Relaxed structures: PdAuCuSn2

In PdAuCuSn2, every Cu atom was replaced by Ag or In. Each began in the structure of PdAuCuSn2, and the atoms and the lattice relaxed within its symmetry.

PdAuCuSn2 (P3m1), relaxed in BEEF-vdW (VASP):
{"group": "P3m1", "cell": {"a": 4.515, "c": 5.704}, "sites": [["Au", "1c", "2/3", "1/3", 0.005], ["Cu", "1a", 0, 0, 0.7862], ["Pd", "1c", "2/3", "1/3", 0.5011], ["Sn", "1a", 0, 0, 0.2685], ["Sn", "1b", "1/3", "2/3", 0.6891]]}

PdAuCuSn2 (P3m1), relaxed in r2SCAN+SOC (our DFT code):
{"group": "P3m1", "cell": {"a": 4.414, "c": 5.568}, "sites": [["Au", "1c", "2/3", "1/3", 0.0042], ["Cu", "1a", 0, 0, 0.7827], ["Pd", "1c", "2/3", "1/3", 0.5006], ["Sn", "1a", 0, 0, 0.2649], ["Sn", "1b", "1/3", "2/3", 0.6976]]}

PdAuCuSn2 (P3m1), relaxed in HSE06 (our DFT code):
{"group": "P3m1", "cell": {"a": 4.424, "c": 5.588}, "sites": [["Au", "1c", "2/3", "1/3", 0.0061], ["Cu", "1a", 0, 0, 0.7835], ["Pd", "1c", "2/3", "1/3", 0.5027], ["Sn", "1a", 0, 0, 0.267], ["Sn", "1b", "1/3", "2/3", 0.6907]]}

PdAuAgSn2 (P3m1), unstable to distortion according to a learned potential, relaxed in BEEF-vdW (VASP):
{"group": "P3m1", "cell": {"a": 4.645, "c": 5.9}, "sites": [["Ag", "1a", 0, 0, 0.801], ["Au", "1c", "2/3", "1/3", 0.0242], ["Pd", "1c", "2/3", "1/3", 0.5108], ["Sn", "1a", 0, 0, 0.2776], ["Sn", "1b", "1/3", "2/3", 0.6365]]}

PdAuAgSn2 (P3m1), unstable to distortion according to a learned potential, relaxed in r2SCAN+SOC (our DFT code):
{"group": "P3m1", "cell": {"a": 4.537, "c": 5.762}, "sites": [["Ag", "1a", 0, 0, 0.8011], ["Au", "1c", "2/3", "1/3", 0.0233], ["Pd", "1c", "2/3", "1/3", 0.5087], ["Sn", "1a", 0, 0, 0.2752], ["Sn", "1b", "1/3", "2/3", 0.6417]]}

PdAuAgSn2 (P3m1), held on the lattice of PdAuCuSn2, relaxed in r2SCAN (our DFT code):
{"group": "P3m1", "cell": {"a": 4.419, "c": 5.577}, "sites": [["Ag", "1a", 0, 0, 0.7995], ["Au", "1c", "2/3", "1/3", 0.0195], ["Pd", "1c", "2/3", "1/3", 0.5061], ["Sn", "1a", 0, 0, 0.277], ["Sn", "1b", "1/3", "2/3", 0.6479]]}

PdAuAgSn2 (P3m1), held on the lattice of PdAuCuSn2, relaxed in PBEsol (our DFT code):
{"group": "P3m1", "cell": {"a": 4.396, "c": 5.527}, "sites": [["Ag", "1a", 0, 0, 0.7963], ["Au", "1c", "2/3", "1/3", 0.0184], ["Pd", "1c", "2/3", "1/3", 0.5064], ["Sn", "1a", 0, 0, 0.2752], ["Sn", "1b", "1/3", "2/3", 0.6536]]}

PdAuAgSn2 (P3m1), held on the lattice of PdAuCuSn2, relaxed in BEEF-vdW (VASP):
{"group": "P3m1", "cell": {"a": 4.515, "c": 5.704}, "sites": [["Ag", "1a", 0, 0, 0.7999], ["Au", "1c", "2/3", "1/3", 0.0205], ["Pd", "1c", "2/3", "1/3", 0.5072], ["Sn", "1a", 0, 0, 0.2779], ["Sn", "1b", "1/3", "2/3", 0.6444]]}

PdAuAgSn2 (P3m1), held on the lattice of PdAuCuSn2, relaxed in r2SCAN+SOC (our DFT code):
{"group": "P3m1", "cell": {"a": 4.414, "c": 5.568}, "sites": [["Ag", "1a", 0, 0, 0.7988], ["Au", "1c", "2/3", "1/3", 0.0194], ["Pd", "1c", "2/3", "1/3", 0.5059], ["Sn", "1a", 0, 0, 0.2761], ["Sn", "1b", "1/3", "2/3", 0.6498]]}

PdAuAgSn2 (P3m1), held on the lattice of PdAuCuSn2, relaxed in HSE06 (our DFT code):
{"group": "P3m1", "cell": {"a": 4.425, "c": 5.586}, "sites": [["Ag", "1a", 0, 0, 0.7987], ["Au", "1c", "2/3", "1/3", 0.022], ["Pd", "1c", "2/3", "1/3", 0.5092], ["Sn", "1a", 0, 0, 0.2771], ["Sn", "1b", "1/3", "2/3", 0.643]]}
